Relaxed structures: YB6

Biaxial strain was applied to YB6 in the (111) plane. Positive strain is tensile. The atoms and the rest of the lattice relaxed, so that the only stress is the imposed one.

YB6 (Pm-3m), +0.75% biaxial strain in the (111) plane, relaxed in r2SCAN (VASP):
{"group": "R-3m", "cell": {"a": 5.828, "c": 7.017}, "sites": [["B", "18h", 0.0998, 0.1997, 0.3986], ["Y", "3a", 0, 0, 0]]}

YB6 (Pm-3m), +0.75% biaxial strain in the (111) plane, relaxed in PBEsol (GPAW):
{"group": "R-3m", "cell": {"a": 5.806, "c": 6.986}, "sites": [["B", "18h", 0.0998, 0.1997, 0.3985], ["Y", "3a", 0, 0, 0]]}

YB6 (Pm-3m), +1.5% biaxial strain in the (111) plane, relaxed in r2SCAN (VASP):
{"group": "R-3m", "cell": {"a": 5.871, "c": 6.957}, "sites": [["B", "18h", 0.0994, 0.1988, 0.3977], ["Y", "3a", 0, 0, 0]]}

YB6 (Pm-3m), +1.5% biaxial strain in the (111) plane, relaxed in PBEsol (GPAW):
{"group": "R-3m", "cell": {"a": 5.849, "c": 6.923}, "sites": [["B", "18h", 0.0994, 0.1987, 0.3975], ["Y", "3a", 0, 0, 0]]}

YB6 (Pm-3m), +2.25% biaxial strain in the (111) plane, relaxed in r2SCAN (VASP):
{"group": "R-3m", "cell": {"a": 5.914, "c": 6.9}, "sites": [["B", "18h", 0.0989, 0.1979, 0.3968], ["Y", "3a", 0, 0, 0]]}

YB6 (Pm-3m), +2.25% biaxial strain in the (111) plane, relaxed in PBEsol (GPAW):
{"group": "R-3m", "cell": {"a": 5.893, "c": 6.862}, "sites": [["B", "18h", 0.0989, 0.1978, 0.3965], ["Y", "3a", 0, 0, 0]]}

YB6 (Pm-3m), +2.25% biaxial strain in the (111) plane, relaxed in LDA (Quantum ESPRESSO):
{"group": "R-3m", "cell": {"a": 5.849, "c": 6.815}, "sites": [["B", "18h", 0.0988, 0.1977, 0.3966], ["Y", "3a", 0, 0, 0]]}

YB6 (Pm-3m), +2.25% biaxial strain in the (111) plane, other dimensions held, relaxed in r2SCAN (VASP):
{"group": "R-3m", "cell": {"a": 5.914, "c": 7.084}, "sites": [["B", "18h", 0.0995, 0.1991, 0.3985], ["Y", "3a", 0, 0, 0]]}

YB6 (Pm-3m), +2.25% biaxial strain in the (111) plane, other dimensions held, relaxed in PBEsol (GPAW):
{"group": "R-3m", "cell": {"a": 5.893, "c": 7.058}, "sites": [["B", "18h", 0.0996, 0.1991, 0.3984], ["Y", "3a", 0, 0, 0]]}
